Relaxed structures: RbK4CuO2S

In RbK4CuO2S, every Rb atom was replaced by Cs or Tl. Each began in the structure of RbK4CuO2S, and the atoms and the lattice relaxed within its symmetry.

RbK4CuO2S (P4/mmm), relaxed in HSE06 (our DFT code):
{"group": "P4/mmm", "cell": {"a": 5.218, "c": 9.07}, "sites": [["Cu", "1b", 0, 0, 0.5], ["K", "4i", 0, 0.5, 0.2518], ["O", "2g", 0, 0, 0.3026], ["Rb", "1a", 0, 0, 0], ["S", "1c", 0.5, 0.5, 0]]}

RbK4CuO2S (P4/mmm), relaxed in PBEsol+U (VASP):
{"group": "P4/mmm", "cell": {"a": 5.168, "c": 8.957}, "sites": [["Cu", "1b", 0, 0, 0.5], ["K", "4i", 0, 0.5, 0.2524], ["O", "2g", 0, 0, 0.3026], ["Rb", "1a", 0, 0, 0], ["S", "1c", 0.5, 0.5, 0]]}

RbK4CuO2S (P4/mmm), relaxed in MS-B86bl (VASP):
{"group": "P4/mmm", "cell": {"a": 5.356, "c": 9.177}, "sites": [["Cu", "1b", 0, 0, 0.5], ["K", "4i", 0, 0.5, 0.256], ["O", "2g", 0, 0, 0.303], ["Rb", "1a", 0, 0, 0], ["S", "1c", 0.5, 0.5, 0]]}

RbK4CuO2S (P4/mmm), relaxed in HISS+SOC (our DFT code):
{"group": "P4/mmm", "cell": {"a": 5.181, "c": 9.049}, "sites": [["Cu", "1b", 0, 0, 0.5], ["K", "4i", 0, 0.5, 0.2503], ["O", "2g", 0, 0, 0.3027], ["Rb", "1a", 0, 0, 0], ["S", "1c", 0.5, 0.5, 0]]}

RbK4CuO2S (P4/mmm), relaxed in LDA (CP2K):
{"group": "P4/mmm", "cell": {"a": 5.062, "c": 8.858}, "sites": [["Cu", "1b", 0, 0, 0.5], ["K", "4i", 0, 0.5, 0.2511], ["O", "2g", 0, 0, 0.2999], ["Rb", "1a", 0, 0, 0], ["S", "1c", 0.5, 0.5, 0]]}

CsK4CuO2S (P4/mmm), relaxed in PBEsol (our DFT code):
{"group": "P4/mmm", "cell": {"a": 5.199, "c": 9.191}, "sites": [["Cs", "1a", 0, 0, 0], ["Cu", "1b", 0, 0, 0.5], ["K", "4i", 0, 0.5, 0.2559], ["O", "2g", 0, 0, 0.3065], ["S", "1c", 0.5, 0.5, 0]]}

CsK4CuO2S (P4/mmm), relaxed in r2SCAN (our DFT code):
{"group": "P4/mmm", "cell": {"a": 5.235, "c": 9.28}, "sites": [["Cs", "1a", 0, 0, 0], ["Cu", "1b", 0, 0, 0.5], ["K", "4i", 0, 0.5, 0.2564], ["O", "2g", 0, 0, 0.3082], ["S", "1c", 0.5, 0.5, 0]]}

CsK4CuO2S (P4/mmm), relaxed in PBEsol+U (VASP):
{"group": "P4/mmm", "cell": {"a": 5.19, "c": 9.216}, "sites": [["Cs", "1a", 0, 0, 0], ["Cu", "1b", 0, 0, 0.5], ["K", "4i", 0, 0.5, 0.2559], ["O", "2g", 0, 0, 0.3082], ["S", "1c", 0.5, 0.5, 0]]}

CsK4CuO2S (P4/mmm), relaxed in MS-B86bl (VASP):
{"group": "P4/mmm", "cell": {"a": 5.375, "c": 9.471}, "sites": [["Cs", "1a", 0, 0, 0], ["Cu", "1b", 0, 0, 0.5], ["K", "4i", 0, 0.5, 0.2599], ["O", "2g", 0, 0, 0.3093], ["S", "1c", 0.5, 0.5, 0]]}

CsK4CuO2S (P4/mmm), relaxed in HISS+SOC (our DFT code):
{"group": "P4/mmm", "cell": {"a": 5.204, "c": 9.323}, "sites": [["Cs", "1a", 0, 0, 0], ["Cu", "1b", 0, 0, 0.5], ["K", "4i", 0, 0.5, 0.2542], ["O", "2g", 0, 0, 0.3086], ["S", "1c", 0.5, 0.5, 0]]}

TlK4CuO2S (P4/mmm), unstable to distortion according to a learned potential, relaxed in PBEsol (our DFT code):
{"group": "P4/mmm", "cell": {"a": 5.203, "c": 8.752}, "sites": [["Cu", "1b", 0, 0, 0.5], ["K", "4i", 0, 0.5, 0.2466], ["O", "2g", 0, 0, 0.2967], ["S", "1c", 0.5, 0.5, 0], ["Tl", "1a", 0, 0, 0]]}

TlK4CuO2S (P4/mmm), unstable to distortion according to a learned potential, relaxed in r2SCAN (our DFT code):
{"group": "P4/mmm", "cell": {"a": 5.238, "c": 8.815}, "sites": [["Cu", "1b", 0, 0, 0.5], ["K", "4i", 0, 0.5, 0.2475], ["O", "2g", 0, 0, 0.2979], ["S", "1c", 0.5, 0.5, 0], ["Tl", "1a", 0, 0, 0]]}

TlK4CuO2S (P4/mmm), unstable to distortion according to a learned potential, relaxed in PBEsol+U (VASP):
{"group": "P4/mmm", "cell": {"a": 5.193, "c": 8.757}, "sites": [["Cu", "1b", 0, 0, 0.5], ["K", "4i", 0, 0.5, 0.2465], ["O", "2g", 0, 0, 0.2979], ["S", "1c", 0.5, 0.5, 0], ["Tl", "1a", 0, 0, 0]]}

TlK4CuO2S (P4/mmm), unstable to distortion according to a learned potential, relaxed in MS-B86bl (VASP):
{"group": "P4/mmm", "cell": {"a": 5.398, "c": 8.899}, "sites": [["Cu", "1b", 0, 0, 0.5], ["K", "4i", 0, 0.5, 0.2477], ["O", "2g", 0, 0, 0.2967], ["S", "1c", 0.5, 0.5, 0], ["Tl", "1a", 0, 0, 0]]}

TlK4CuO2S (P4/mmm), unstable to distortion according to a learned potential, relaxed in HISS+SOC (our DFT code):
{"group": "P4/mmm", "cell": {"a": 5.206, "c": 8.87}, "sites": [["Cu", "1b", 0, 0, 0.5], ["K", "4i", 0, 0.5, 0.2461], ["O", "2g", 0, 0, 0.2984], ["S", "1c", 0.5, 0.5, 0], ["Tl", "1a", 0, 0, 0]]}

TlK4CuO2S (P4/mmm), unstable to distortion according to a learned potential, relaxed in LDA (CP2K):
{"group": "P4/mmm", "cell": {"a": 5.089, "c": 8.697}, "sites": [["Cu", "1b", 0, 0, 0.5], ["K", "4i", 0, 0.5, 0.2457], ["O", "2g", 0, 0, 0.296], ["S", "1c", 0.5, 0.5, 0], ["Tl", "1a", 0, 0, 0]]}

CsK4CuO2S (P4/mmm), held on the lattice of RbK4CuO2S, relaxed in HSE06 (our DFT code):
{"group": "P4/mmm", "cell": {"a": 5.219, "c": 9.07}, "sites": [["Cs", "1a", 0, 0, 0], ["Cu", "1b", 0, 0, 0.5], ["K", "4i", 0, 0.5, 0.2542], ["O", "2g", 0, 0, 0.3046], ["S", "1c", 0.5, 0.5, 0]]}

CsK4CuO2S (P4/mmm), held on the lattice of RbK4CuO2S, relaxed in PBEsol (our DFT code):
{"group": "P4/mmm", "cell": {"a": 5.175, "c": 8.945}, "sites": [["Cs", "1a", 0, 0, 0], ["Cu", "1b", 0, 0, 0.5], ["K", "4i", 0, 0.5, 0.2546], ["O", "2g", 0, 0, 0.3029], ["S", "1c", 0.5, 0.5, 0]]}

CsK4CuO2S (P4/mmm), held on the lattice of RbK4CuO2S, relaxed in r2SCAN (our DFT code):
{"group": "P4/mmm", "cell": {"a": 5.204, "c": 9.011}, "sites": [["Cs", "1a", 0, 0, 0], ["Cu", "1b", 0, 0, 0.5], ["K", "4i", 0, 0.5, 0.255], ["O", "2g", 0, 0, 0.3044], ["S", "1c", 0.5, 0.5, 0]]}

CsK4CuO2S (P4/mmm), held on the lattice of RbK4CuO2S, relaxed in PBEsol+U (VASP):
{"group": "P4/mmm", "cell": {"a": 5.168, "c": 8.957}, "sites": [["Cs", "1a", 0, 0, 0], ["Cu", "1b", 0, 0, 0.5], ["K", "4i", 0, 0.5, 0.2548], ["O", "2g", 0, 0, 0.3047], ["S", "1c", 0.5, 0.5, 0]]}

CsK4CuO2S (P4/mmm), held on the lattice of RbK4CuO2S, relaxed in MS-B86bl (VASP):
{"group": "P4/mmm", "cell": {"a": 5.355, "c": 9.179}, "sites": [["Cs", "1a", 0, 0, 0], ["Cu", "1b", 0, 0, 0.5], ["K", "4i", 0, 0.5, 0.2581], ["O", "2g", 0, 0, 0.3048], ["S", "1c", 0.5, 0.5, 0]]}

CsK4CuO2S (P4/mmm), held on the lattice of RbK4CuO2S, relaxed in HISS+SOC (our DFT code):
{"group": "P4/mmm", "cell": {"a": 5.181, "c": 9.049}, "sites": [["Cs", "1a", 0, 0, 0], ["Cu", "1b", 0, 0, 0.5], ["K", "4i", 0, 0.5, 0.2528], ["O", "2g", 0, 0, 0.3047], ["S", "1c", 0.5, 0.5, 0]]}
